Relaxed structures: Na4BaAs2

One point defect at a time was put into Na4BaAs2: Na vacancy (11-fold site); Ba-on-Na antisite (11-fold site); As vacancy. The perfect cell has 28 atoms. Its lattice was held, and the atoms relaxed.

A neutral Na vacancy (11-fold site) in Na4BaAs2 (R-3m), 28-atom cell, relaxed in r2SCAN:
{"group": "R3m", "cell": {"a": 9.991, "c": 26.204}, "sites": [["As", "3a", 0, 0, 0.2626], ["As", "3a", 0, 0, 0.7483], ["As", "9b", 0.0029, 0.5014, 0.2505], ["As", "9b", 0.1699, 0.3398, 0.0753], ["Ba", "3a", 0, 0, 0.0101], ["Ba", "9b", 0.1816, 0.3632, 0.3322], ["Na", "3a", 0, 0, 0.3863], ["Na", "3a", 0, 0, 0.5609], ["Na", "3a", 0, 0, 0.8622], ["Na", "9b", 0.0045, 0.5023, 0.5948], ["Na", "9b", 0.0327, 0.5163, 0.136], ["Na", "9b", 0.0523, 0.5262, 0.8575], ["Na", "9b", 0.1716, 0.3433, 0.7639]]}

A neutral Na vacancy (11-fold site) in Na4BaAs2 (R-3m), 28-atom cell, relaxed in PBEsol:
{"group": "R3m", "cell": {"a": 9.971, "c": 25.805}, "sites": [["As", "3a", 0, 0, 0.2634], ["As", "3a", 0, 0, 0.7468], ["As", "9b", 0.0028, 0.5014, 0.2528], ["As", "9b", 0.1697, 0.3394, 0.0731], ["Ba", "3a", 0, 0, 0.0099], ["Ba", "9b", 0.182, 0.3639, 0.3321], ["Na", "3a", 0, 0, 0.3857], ["Na", "3a", 0, 0, 0.5613], ["Na", "3a", 0, 0, 0.8621], ["Na", "9b", 0.004, 0.502, 0.5967], ["Na", "9b", 0.0344, 0.5172, 0.1369], ["Na", "9b", 0.0582, 0.5291, 0.8563], ["Na", "9b", 0.171, 0.3419, 0.7628]]}

A neutral Ba-on-Na antisite (11-fold site) in Na4BaAs2 (R-3m), 28-atom cell, spin-polarized, relaxed in r2SCAN:
{"group": "R3m", "cell": {"a": 9.991, "c": 26.204}, "sites": [["As", "3a", 0, 0, 0.2601], ["As", "3a", 0, 0, 0.7455], ["As", "9b", 0.1669, 0.3338, 0.0815], ["As", "9b", 0.168, 0.3361, 0.5918], ["Ba", "3a", 0, 0, 0.1401], ["Ba", "3a", 0, 0, 0.994], ["Ba", "9b", 0.0303, 0.5152, 0.0002], ["Na", "3a", 0, 0, 0.4311], ["Na", "3a", 0, 0, 0.6172], ["Na", "3a", 0, 0, 0.8616], ["Na", "9b", 0.0074, 0.5037, 0.3999], ["Na", "9b", 0.1681, 0.3362, 0.9088], ["Na", "9b", 0.1752, 0.3503, 0.4703], ["Na", "9b", 0.2049, 0.4098, 0.1975]]}

A neutral Ba-on-Na antisite (11-fold site) in Na4BaAs2 (R-3m), 28-atom cell, spin-polarized, relaxed in PBEsol (doubtful):
{"group": "R3m", "cell": {"a": 9.971, "c": 25.805}, "sites": [["As", "3a", 0, 0, 0.2602], ["As", "3a", 0, 0, 0.7436], ["As", "9b", 0.167, 0.334, 0.5926], ["As", "9b", 0.1673, 0.3345, 0.0811], ["Ba", "3a", 0, 0, 0.1397], ["Ba", "3a", 0, 0, 0.9943], ["Ba", "9b", 0.0326, 0.5163, 0.0003], ["Na", "3a", 0, 0, 0.43], ["Na", "3a", 0, 0, 0.6209], ["Na", "3a", 0, 0, 0.8611], ["Na", "9b", 0.0079, 0.5039, 0.399], ["Na", "9b", 0.1675, 0.335, 0.9081], ["Na", "9b", 0.1783, 0.3566, 0.4707], ["Na", "9b", 0.1987, 0.3974, 0.1983]]}

A neutral As vacancy in Na4BaAs2 (R-3m), 28-atom cell, spin-polarized, relaxed in r2SCAN:
{"group": "R3m", "cell": {"a": 9.991, "c": 26.204}, "sites": [["As", "3a", 0, 0, 0.7488], ["As", "9b", 0.0015, 0.5007, 0.2522], ["As", "9b", 0.1677, 0.3354, 0.0755], ["Ba", "3a", 0, 0, 0.9996], ["Ba", "9b", 0.1792, 0.3585, 0.3362], ["Na", "3a", 0, 0, 0.1411], ["Na", "3a", 0, 0, 0.4078], ["Na", "3a", 0, 0, 0.5757], ["Na", "3a", 0, 0, 0.864], ["Na", "9b", 0.0016, 0.5008, 0.138], ["Na", "9b", 0.1704, 0.3408, 0.7601], ["Na", "9b", 0.1741, 0.3483, 0.1903], ["Na", "9b", 0.1749, 0.3498, 0.917]]}

A neutral As vacancy in Na4BaAs2 (R-3m), 28-atom cell, spin-polarized, relaxed in PBEsol:
{"group": "R3m", "cell": {"a": 9.971, "c": 25.805}, "sites": [["As", "3a", 0, 0, 0.7471], ["As", "9b", 0.0012, 0.5006, 0.2543], ["As", "9b", 0.1681, 0.3363, 0.0724], ["Ba", "3a", 0, 0, 0.9996], ["Ba", "9b", 0.1802, 0.3604, 0.3361], ["Na", "3a", 0, 0, 0.1438], ["Na", "3a", 0, 0, 0.4112], ["Na", "3a", 0, 0, 0.5749], ["Na", "3a", 0, 0, 0.864], ["Na", "9b", 0.167, 0.3341, 0.4721], ["Na", "9b", 0.171, 0.3419, 0.758], ["Na", "9b", 0.1741, 0.3481, 0.1898], ["Na", "9b", 0.1747, 0.3494, 0.9187]]}
